Relaxed structures: Hg3BeTe4

In Hg3BeTe4, every Te atom was replaced by S or Se. Each began in the structure of Hg3BeTe4, and the atoms and the lattice relaxed within its symmetry.

Hg3BeTe4 (R3m), relaxed in r2SCAN (VASP):
{"group": "R3m", "cell": {"a": 4.487, "c": 44.413}, "sites": [["Be", "3a", 0, 0, 0.7505], ["Hg", "3a", 0, 0, 0.0055], ["Hg", "3a", 0, 0, 0.2507], ["Hg", "3a", 0, 0, 0.4963], ["Te", "3a", 0, 0, 0.069], ["Te", "3a", 0, 0, 0.3138], ["Te", "3a", 0, 0, 0.5593], ["Te", "3a", 0, 0, 0.805]]}
